Relaxed structures: Ni5Sn

In Ni5Sn, the spins of the Ni atoms were started parallel, alternating in sign from one plane of Ni to the next, or absent. The atoms, the lattice and the sizes of the moments relaxed in each state.

Ni5Sn (C2/m), spins ferromagnetic, relaxed in r2SCAN (VASP):
{"group": "C2/m", "cell": {"a": 7.973, "b": 3.639, "c": 5.161, "beta": 107.21}, "sites": [["Ni", "2a", 0, 0, 0], ["Ni", "4i", 0.1643, 0.5, 0.316], ["Ni", "4i", 0.1729, 0.5, 0.8487], ["Sn", "2c", 0, 0, 0.5]]}

Ni5Sn (C2/m), spins ferromagnetic, relaxed in PBEsol (VASP):
{"group": "C2/m", "cell": {"a": 7.93, "b": 3.632, "c": 5.125, "beta": 107.39}, "sites": [["Ni", "2a", 0, 0, 0], ["Ni", "4i", 0.1636, 0.5, 0.316], ["Ni", "4i", 0.1742, 0.5, 0.8473], ["Sn", "2c", 0, 0, 0.5]]}

Ni5Sn (C2/m), spins alternating (010) planes, relaxed in r2SCAN (VASP):
{"group": "C2/m", "cell": {"a": 7.938, "b": 3.656, "c": 5.136, "beta": 107.19}, "sites": [["Ni", "2a", 0, 0, 0], ["Ni", "4i", 0.1634, 0.5, 0.3155], ["Ni", "4i", 0.1742, 0.5, 0.8471], ["Sn", "2c", 0, 0, 0.5]]}

Ni5Sn (C2/m), spins alternating (010) planes, relaxed in PBEsol (VASP):
{"group": "C2/m", "cell": {"a": 7.926, "b": 3.635, "c": 5.123, "beta": 107.39}, "sites": [["Ni", "2a", 0, 0, 0], ["Ni", "4i", 0.1634, 0.5, 0.316], ["Ni", "4i", 0.1743, 0.5, 0.8472], ["Sn", "2c", 0, 0, 0.5]]}

Ni5Sn (C2/m), no spin, relaxed in r2SCAN (VASP):
{"group": "C2/m", "cell": {"a": 7.945, "b": 3.652, "c": 5.139, "beta": 107.24}, "sites": [["Ni", "2a", 0, 0, 0], ["Ni", "4i", 0.1635, 0.5, 0.3155], ["Ni", "4i", 0.1741, 0.5, 0.8472], ["Sn", "2c", 0, 0, 0.5]]}

Ni5Sn (C2/m), no spin, relaxed in PBEsol (VASP):
{"group": "C2/m", "cell": {"a": 7.93, "b": 3.632, "c": 5.125, "beta": 107.39}, "sites": [["Ni", "2a", 0, 0, 0], ["Ni", "4i", 0.1636, 0.5, 0.316], ["Ni", "4i", 0.1742, 0.5, 0.8473], ["Sn", "2c", 0, 0, 0.5]]}
